Relaxed structures: Bi3SbTe6

In a sheet of Bi3SbTe6, every Te atom was replaced by S or Se. Each began in the structure of Bi3SbTe6, and the atoms and the in-plane lattice relaxed within its symmetry.

A sheet of Bi3SbS6, relaxed in PBE (VASP):
10
Lattice="-4.0156 0 0 0 -7.0051 0 0 0 19.6719" pbc="T T F"
S 0 -4.696 6.528
S -2.008 -1.131 6.537
Bi -2.008 -5.848 7.945
Bi 0 -2.32 8.026
S -2.008 -3.442 9.881
S 0 -0.069 9.872
Bi -2.008 -1.199 11.667
Sb 0 -4.635 11.778
S -2.008 -5.721 13.128
S 0 -2.461 13.144

A sheet of Bi3SbSe6, relaxed in PBE (VASP):
10
Lattice="-4.1525 0 0 0 -7.2074 0 0 0 20.006" pbc="T T F"
Se 0 -4.806 6.49
Se -2.076 -1.2 6.505
Bi -2.076 -6.015 8.039
Bi 0 -2.398 8.119
Se 0 -0.01 10.038
Se -2.076 -3.6 10.057
Bi -2.076 -1.215 11.93
Sb 0 -4.777 11.995
Se -2.076 -5.922 13.494
Se 0 -2.49 13.515
